Relaxed structures: TiRhAgSn

In TiRhAgSn, every Ti atom was replaced by Mn, Zr or Hf. Each began in the structure of TiRhAgSn, and the atoms and the lattice relaxed within its symmetry.

TiRhAgSn (F-43m), relaxed in BLYP (VASP):
{"group": "F-43m", "cell": {"a": 6.617}, "sites": [["Ag", "4d", 0.25, 0.25, 0.75], ["Rh", "4c", 0.25, 0.25, 0.25], ["Sn", "4b", 0, 0, 0.5], ["Ti", "4a", 0, 0, 0]]}

TiRhAgSn (F-43m), relaxed in MS1 (VASP):
{"group": "F-43m", "cell": {"a": 6.429}, "sites": [["Ag", "4d", 0.25, 0.25, 0.75], ["Rh", "4c", 0.25, 0.25, 0.25], ["Sn", "4b", 0, 0, 0.5], ["Ti", "4a", 0, 0, 0]]}

MnRhAgSn (F-43m), spin-polarized, relaxed in PBEsol (our DFT code):
{"group": "F-43m", "cell": {"a": 6.351}, "sites": [["Ag", "4d", 0.25, 0.25, 0.75], ["Mn", "4a", 0, 0, 0], ["Rh", "4c", 0.25, 0.25, 0.25], ["Sn", "4b", 0, 0, 0.5]]}

MnRhAgSn (F-43m), spin-polarized, relaxed in BLYP (VASP):
{"group": "F-43m", "cell": {"a": 6.589}, "sites": [["Ag", "4d", 0.25, 0.25, 0.75], ["Mn", "4a", 0, 0, 0], ["Rh", "4c", 0.25, 0.25, 0.25], ["Sn", "4b", 0, 0, 0.5]]}

MnRhAgSn (F-43m), spin-polarized, relaxed in LAK (VASP):
{"group": "F-43m", "cell": {"a": 6.557}, "sites": [["Ag", "4d", 0.25, 0.25, 0.75], ["Mn", "4a", 0, 0, 0], ["Rh", "4c", 0.25, 0.25, 0.25], ["Sn", "4b", 0, 0, 0.5]]}

MnRhAgSn (F-43m), spin-polarized, relaxed in MS1 (VASP):
{"group": "F-43m", "cell": {"a": 6.392}, "sites": [["Ag", "4d", 0.25, 0.25, 0.75], ["Mn", "4a", 0, 0, 0], ["Rh", "4c", 0.25, 0.25, 0.25], ["Sn", "4b", 0, 0, 0.5]]}

ZrRhAgSn (F-43m), relaxed in PBEsol (our DFT code):
{"group": "F-43m", "cell": {"a": 6.572}, "sites": [["Ag", "4d", 0.25, 0.25, 0.75], ["Rh", "4c", 0.25, 0.25, 0.25], ["Sn", "4b", 0, 0, 0.5], ["Zr", "4a", 0, 0, 0]]}

ZrRhAgSn (F-43m), relaxed in BLYP (VASP):
{"group": "F-43m", "cell": {"a": 6.788}, "sites": [["Ag", "4d", 0.25, 0.25, 0.75], ["Rh", "4c", 0.25, 0.25, 0.25], ["Sn", "4b", 0, 0, 0.5], ["Zr", "4a", 0, 0, 0]]}

ZrRhAgSn (F-43m), relaxed in LAK (VASP):
{"group": "F-43m", "cell": {"a": 6.736}, "sites": [["Ag", "4d", 0.25, 0.25, 0.75], ["Rh", "4c", 0.25, 0.25, 0.25], ["Sn", "4b", 0, 0, 0.5], ["Zr", "4a", 0, 0, 0]]}

ZrRhAgSn (F-43m), relaxed in MS1 (VASP):
{"group": "F-43m", "cell": {"a": 6.597}, "sites": [["Ag", "4d", 0.25, 0.25, 0.75], ["Rh", "4c", 0.25, 0.25, 0.25], ["Sn", "4b", 0, 0, 0.5], ["Zr", "4a", 0, 0, 0]]}

HfRhAgSn (F-43m), relaxed in PBEsol (our DFT code):
{"group": "F-43m", "cell": {"a": 6.548}, "sites": [["Ag", "4d", 0.25, 0.25, 0.75], ["Hf", "4a", 0, 0, 0], ["Rh", "4c", 0.25, 0.25, 0.25], ["Sn", "4b", 0, 0, 0.5]]}

HfRhAgSn (F-43m), relaxed in BLYP (VASP):
{"group": "F-43m", "cell": {"a": 6.755}, "sites": [["Ag", "4d", 0.25, 0.25, 0.75], ["Hf", "4a", 0, 0, 0], ["Rh", "4c", 0.25, 0.25, 0.25], ["Sn", "4b", 0, 0, 0.5]]}

HfRhAgSn (F-43m), relaxed in LAK (VASP):
{"group": "F-43m", "cell": {"a": 6.688}, "sites": [["Ag", "4d", 0.25, 0.25, 0.75], ["Hf", "4a", 0, 0, 0], ["Rh", "4c", 0.25, 0.25, 0.25], ["Sn", "4b", 0, 0, 0.5]]}

HfRhAgSn (F-43m), relaxed in MS1 (VASP):
{"group": "F-43m", "cell": {"a": 6.553}, "sites": [["Ag", "4d", 0.25, 0.25, 0.75], ["Hf", "4a", 0, 0, 0], ["Rh", "4c", 0.25, 0.25, 0.25], ["Sn", "4b", 0, 0, 0.5]]}

HfRhAgSn (F-43m), relaxed in HSE06 (our DFT code):
{"group": "F-43m", "cell": {"a": 6.583}, "sites": [["Ag", "4d", 0.25, 0.25, 0.75], ["Hf", "4a", 0, 0, 0], ["Rh", "4c", 0.25, 0.25, 0.25], ["Sn", "4b", 0, 0, 0.5]]}

HfRhAgSn (F-43m), relaxed in HISS (our DFT code):
{"group": "F-43m", "cell": {"a": 6.562}, "sites": [["Ag", "4d", 0.25, 0.25, 0.75], ["Hf", "4a", 0, 0, 0], ["Rh", "4c", 0.25, 0.25, 0.25], ["Sn", "4b", 0, 0, 0.5]]}

HfRhAgSn (F-43m), held on the lattice of TiRhAgSn, relaxed in r2SCAN (our DFT code):
{"group": "F-43m", "cell": {"a": 6.447}, "sites": [["Ag", "4d", 0.25, 0.25, 0.75], ["Hf", "4a", 0, 0, 0], ["Rh", "4c", 0.25, 0.25, 0.25], ["Sn", "4b", 0, 0, 0.5]]}

HfRhAgSn (F-43m), held on the lattice of TiRhAgSn, relaxed in PBEsol (our DFT code):
{"group": "F-43m", "cell": {"a": 6.407}, "sites": [["Ag", "4d", 0.25, 0.25, 0.75], ["Hf", "4a", 0, 0, 0], ["Rh", "4c", 0.25, 0.25, 0.25], ["Sn", "4b", 0, 0, 0.5]]}

HfRhAgSn (F-43m), held on the lattice of TiRhAgSn, relaxed in BLYP (VASP):
{"group": "F-43m", "cell": {"a": 6.617}, "sites": [["Ag", "4d", 0.25, 0.25, 0.75], ["Hf", "4a", 0, 0, 0], ["Rh", "4c", 0.25, 0.25, 0.25], ["Sn", "4b", 0, 0, 0.5]]}

HfRhAgSn (F-43m), held on the lattice of TiRhAgSn, relaxed in LAK (VASP):
{"group": "F-43m", "cell": {"a": 6.555}, "sites": [["Ag", "4d", 0.25, 0.25, 0.75], ["Hf", "4a", 0, 0, 0], ["Rh", "4c", 0.25, 0.25, 0.25], ["Sn", "4b", 0, 0, 0.5]]}

HfRhAgSn (F-43m), held on the lattice of TiRhAgSn, relaxed in MS1 (VASP):
{"group": "F-43m", "cell": {"a": 6.429}, "sites": [["Ag", "4d", 0.25, 0.25, 0.75], ["Hf", "4a", 0, 0, 0], ["Rh", "4c", 0.25, 0.25, 0.25], ["Sn", "4b", 0, 0, 0.5]]}
